Crystal record: IrNi3Ti6Al2 (P3m1)

IrNi3Ti6Al2 was derived from IrNi3Cu6Al2 (P3m1; itself made from Cu3Al by substitution) by replacing Cu by Ag, then replacing Ag by Ti.

Method
Our DFT code relaxed the cell in PBEsol, with our DFT code's soft PAW datasets, plane waves to 420 eV, Gaussian smearing of 0.1 eV. That geometry also served for r2SCAN (VASP).

Computing times, on virtual CPUs of a shared AMD EPYC server
Method | k-points | One run
PBEsol (our DFT code) | 8×8×3 | 88 s on 1 CPU
r2SCAN (VASP) | 8×8×3 | not given
One run is the wall time to compute the 12-atom cell from scratch, at fixed geometry with those k-points, plus any analysis of its bands, orbitals and charges, which differs between methods.

A machine-learned potential finds that this structure, once disturbed, distorts and gains at least 8 meV per atom. The density of states is a broadened average over interpolated bands, and can be 20% or more from the value at the Fermi level itself. The spins were started parallel, and another order may lie lower.

Structure
data_IrNi3Ti6Al2
_symmetry_space_group_name_H-M 'P3m1'
_symmetry_Int_Tables_number 156
_cell_length_a 4.325
_cell_length_b 4.325
_cell_length_c 10.476
_cell_angle_alpha 90
_cell_angle_beta 90
_cell_angle_gamma 120
loop_
_atom_site_label
_atom_site_fract_x
_atom_site_fract_y
_atom_site_fract_z
Al1 0 0 0.0036
Al2 0.3333 0.6667 0.3338
Ni1 0 0 0.4916
Ni2 0.3333 0.6667 0.5733
Ni3 0.3333 0.6667 0.0833
Ti1 0.3333 0.6667 0.8429
Ti2 0.6667 0.3333 0.8968
Ti3 0 0 0.7339
Ti4 0.6667 0.3333 0.4345
Ti5 0.6667 0.3333 0.1657
Ti6 0 0 0.2671
Ir1 0.6667 0.3333 0.6734

Properties
Property | PBEsol | r2SCAN
Formation energy (eV/atom) | −0.370 | n/a
Spin moment per atom (μB) | 0.03 | 0.10
Volume per atom (Å³) | 14.14 | n/a
Density of states within 0.4 eV of E_F (states/eV per atom) | 0.95 | 0.79

It has no band gap in PBEsol, and the states at the Fermi level are mainly Ti d. The hybrid HSE06 in our DFT code has no result, as its electronic state failed the program's own checks. The machine-learned potential MACE-MPA-0 has no result, as it relaxes the parent to another structure.